Relaxed structures: GaAlNAs

Biaxial strain was applied to GaAlNAs in the (0001) plane. Positive strain is tensile. Indices refer to the conventional cell of the ordered crystal (R3m). The atoms and the rest of the lattice relaxed, so that the only stress is the imposed one.

GaAlNAs (R3m), -0.75% biaxial strain in the (0001) plane, relaxed in r2SCAN (VASP):
{"group": "R3m", "cell": {"a": 3.563, "c": 17.888}, "sites": [["Al", "3a", 0, 0, 0.0177], ["As", "3a", 0, 0, 0.6226], ["Ga", "3a", 0, 0, 0.4875], ["N", "3a", 0, 0, 0.1223]]}

GaAlNAs (R3m), -0.75% biaxial strain in the (0001) plane, relaxed in PBEsol (VASP):
{"group": "R3m", "cell": {"a": 3.542, "c": 18.026}, "sites": [["Al", "3a", 0, 0, 0.9812], ["As", "3a", 0, 0, 0.3784], ["Ga", "3a", 0, 0, 0.5133], ["N", "3a", 0, 0, 0.877]]}

GaAlNAs (R3m), +0.75% biaxial strain in the (0001) plane, relaxed in r2SCAN (VASP):
{"group": "R3m", "cell": {"a": 3.617, "c": 17.762}, "sites": [["Al", "3a", 0, 0, 0.9831], ["As", "3a", 0, 0, 0.3766], ["Ga", "3a", 0, 0, 0.5126], ["N", "3a", 0, 0, 0.8777]]}

GaAlNAs (R3m), +0.75% biaxial strain in the (0001) plane, relaxed in PBEsol (VASP):
{"group": "R3m", "cell": {"a": 3.595, "c": 17.895}, "sites": [["Al", "3a", 0, 0, 0.0181], ["As", "3a", 0, 0, 0.6223], ["Ga", "3a", 0, 0, 0.4865], ["N", "3a", 0, 0, 0.123]]}

GaAlNAs (R3m), +1.5% biaxial strain in the (0001) plane, relaxed in r2SCAN (VASP):
{"group": "R3m", "cell": {"a": 3.644, "c": 17.698}, "sites": [["Al", "3a", 0, 0, 0.9834], ["As", "3a", 0, 0, 0.3762], ["Ga", "3a", 0, 0, 0.5126], ["N", "3a", 0, 0, 0.8777]]}

GaAlNAs (R3m), +1.5% biaxial strain in the (0001) plane, relaxed in PBEsol (VASP):
{"group": "R3m", "cell": {"a": 3.622, "c": 17.828}, "sites": [["Al", "3a", 0, 0, 0.9822], ["As", "3a", 0, 0, 0.3773], ["Ga", "3a", 0, 0, 0.5136], ["N", "3a", 0, 0, 0.8769]]}

GaAlNAs (R3m), +1.5% biaxial strain in the (0001) plane, other dimensions held, relaxed in r2SCAN (VASP):
{"group": "R3m", "cell": {"a": 3.644, "c": 17.826}, "sites": [["Al", "3a", 0, 0, 0.9832], ["As", "3a", 0, 0, 0.3763], ["Ga", "3a", 0, 0, 0.5125], ["N", "3a", 0, 0, 0.878]]}

GaAlNAs (R3m), +1.5% biaxial strain in the (0001) plane, other dimensions held, relaxed in PBEsol (VASP):
{"group": "R3m", "cell": {"a": 3.622, "c": 17.961}, "sites": [["Al", "3a", 0, 0, 0.982], ["As", "3a", 0, 0, 0.3773], ["Ga", "3a", 0, 0, 0.5135], ["N", "3a", 0, 0, 0.8772]]}
